Relaxed structures: BaAg2SnS4

Films of BaAg2SnS4 with (001) faces were cut to different thicknesses. Each has the bulk's composition, and bare surfaces. The in-plane lattice was held at the bulk's, and all atoms relaxed.

BaAg2SnS4 (I222), relaxed in PBE (Quantum ESPRESSO):
{"group": "I222", "cell": {"a": 6.864, "b": 7.336, "c": 8.284}, "sites": [["Ag", "4j", 0, 0.5, 0.1852], ["Ba", "2a", 0, 0, 0], ["S", "8k", 0.2044, 0.1892, 0.3282], ["Sn", "2c", 0, 0, 0.5]]}

The (001) surface of BaAg2SnS4 (I222), 4.2 Å film, relaxed in PBE (Quantum ESPRESSO):
8
Lattice="6.8636 0 0 0 7.3362 0 0 0 16.0559" pbc="T T F"
Ag 3.432 0 6.578
S 1.502 1.444 6.695
S 5.362 5.892 6.695
Sn 0 0 8.028
Ba 3.432 3.668 8.028
S 5.362 1.444 9.361
S 1.502 5.892 9.361
Ag 3.432 0 9.478

The (001) surface of BaAg2SnS4 (I222), 8.3 Å film, relaxed in PBE (Quantum ESPRESSO):
16
Lattice="6.8636 0 0 0 7.3362 0 0 0 20.2186" pbc="T T F"
S 1.535 1.448 6.615
S 5.328 5.888 6.615
Ag 3.432 0 6.656
Sn 0 0 7.822
Ba 3.432 3.668 8.296
S 5.507 1.403 9.338
S 1.357 5.933 9.338
Ag 3.432 0 9.703
Ag 0 3.668 10.516
S 2.075 2.265 10.88
S 4.789 5.071 10.88
Ba 0 0 11.922
Sn 3.432 3.668 12.397
S 4.967 2.22 13.603
Ag 0 3.668 13.563
S 1.896 5.116 13.603

The (001) surface of BaAg2SnS4 (I222), 12.5 Å film, relaxed in PBE (Quantum ESPRESSO):
24
Lattice="6.8636 0 0 0 7.3362 0 0 0 24.3812" pbc="T T F"
Ag 3.432 0 6.63
S 1.519 1.43 6.629
S 5.345 5.906 6.629
Sn 0 0 7.894
Ba 3.432 3.668 8.213
S 5.49 1.394 9.397
S 1.374 5.942 9.397
Ag 3.432 0 9.626
Ag 0 3.668 10.606
S 2.03 2.265 10.787
S 4.834 5.071 10.787
Ba 0 0 12.191
Sn 3.432 3.668 12.191
S 4.834 2.265 13.594
S 2.03 5.071 13.594
Ag 0 3.668 13.775
Ag 3.432 0 14.755
S 1.374 1.394 14.984
S 5.49 5.942 14.984
Ba 3.432 3.668 16.168
Sn 0 0 16.488
Ag 3.432 0 17.751
S 5.345 1.43 17.752
S 1.519 5.906 17.752
